Relaxed structures: FePt3

In FePt3, one Fe atom in 8 was replaced by V or W. All runs used one cell of 32 atoms, in which the atoms and the lattice relaxed.

V substituting for Fe in FePt3 (P4/mmm), 1 in 8, spin-polarized, relaxed in r2SCAN (doubtful):
{"group": "I4/mmm", "cell": {"a": 7.783, "c": 15.475}, "sites": [["Fe", "2b", 0, 0, 0.5], ["Fe", "4c", 0, 0.5, 0], ["Fe", "4d", 0, 0.5, 0.25], ["Fe", "4e", 0, 0, 0.2511], ["Pt", "8f", 0.25, 0.25, 0.25], ["Pt", "8h", 0.2482, 0.2482, 0], ["Pt", "16n", 0, 0.2477, 0.1244], ["Pt", "16n", 0, 0.2508, 0.3749], ["V", "2a", 0, 0, 0]]}

V substituting for Fe in FePt3 (P4/mmm), 1 in 8, spin-polarized, relaxed in PBEsol:
{"group": "I4/mmm", "cell": {"a": 7.729, "c": 15.348}, "sites": [["Fe", "2b", 0, 0, 0.5], ["Fe", "4c", 0, 0.5, 0], ["Fe", "4d", 0, 0.5, 0.25], ["Fe", "4e", 0, 0, 0.2512], ["Pt", "8f", 0.25, 0.25, 0.25], ["Pt", "8h", 0.2483, 0.2483, 0], ["Pt", "16n", 0, 0.248, 0.1246], ["Pt", "16n", 0, 0.2506, 0.375], ["V", "2a", 0, 0, 0]]}

V substituting for Fe in FePt3 (P4/mmm), 1 in 8, spin-polarized, relaxed in r2SCAN+rVV10 (doubtful):
{"group": "I4/mmm", "cell": {"a": 7.755, "c": 15.417}, "sites": [["Fe", "2b", 0, 0, 0.5], ["Fe", "4c", 0, 0.5, 0], ["Fe", "4d", 0, 0.5, 0.25], ["Fe", "4e", 0, 0, 0.2511], ["Pt", "8f", 0.25, 0.25, 0.25], ["Pt", "8h", 0.2483, 0.2483, 0], ["Pt", "16n", 0, 0.2478, 0.1245], ["Pt", "16n", 0, 0.2508, 0.3749], ["V", "2a", 0, 0, 0]]}

W substituting for Fe in FePt3 (P4/mmm), 1 in 8, spin-polarized, relaxed in r2SCAN:
{"group": "I4/mmm", "cell": {"a": 7.797, "c": 15.514}, "sites": [["Fe", "2b", 0, 0, 0.5], ["Fe", "4c", 0, 0.5, 0], ["Fe", "4d", 0, 0.5, 0.25], ["Fe", "4e", 0, 0, 0.2521], ["Pt", "8f", 0.25, 0.25, 0.25], ["Pt", "8h", 0.2487, 0.2487, 0], ["Pt", "16n", 0, 0.2481, 0.1248], ["Pt", "16n", 0, 0.2505, 0.3748], ["W", "2a", 0, 0, 0]]}

W substituting for Fe in FePt3 (P4/mmm), 1 in 8, spin-polarized, relaxed in PBEsol:
{"group": "I4/mmm", "cell": {"a": 7.746, "c": 15.384}, "sites": [["Fe", "2b", 0, 0, 0.5], ["Fe", "4c", 0, 0.5, 0], ["Fe", "4d", 0, 0.5, 0.25], ["Fe", "4e", 0, 0, 0.2519], ["Pt", "8f", 0.25, 0.25, 0.25], ["Pt", "8h", 0.2492, 0.2492, 0], ["Pt", "16n", 0, 0.2487, 0.125], ["Pt", "16n", 0, 0.2503, 0.3748], ["W", "2a", 0, 0, 0]]}

W substituting for Fe in FePt3 (P4/mmm), 1 in 8, spin-polarized, relaxed in r2SCAN+rVV10:
{"group": "I4/mmm", "cell": {"a": 7.769, "c": 15.457}, "sites": [["Fe", "2b", 0, 0, 0.5], ["Fe", "4c", 0, 0.5, 0], ["Fe", "4d", 0, 0.5, 0.25], ["Fe", "4e", 0, 0, 0.2519], ["Pt", "8f", 0.25, 0.25, 0.25], ["Pt", "8h", 0.2489, 0.2489, 0], ["Pt", "16n", 0, 0.2483, 0.1249], ["Pt", "16n", 0, 0.2505, 0.3748], ["W", "2a", 0, 0, 0]]}
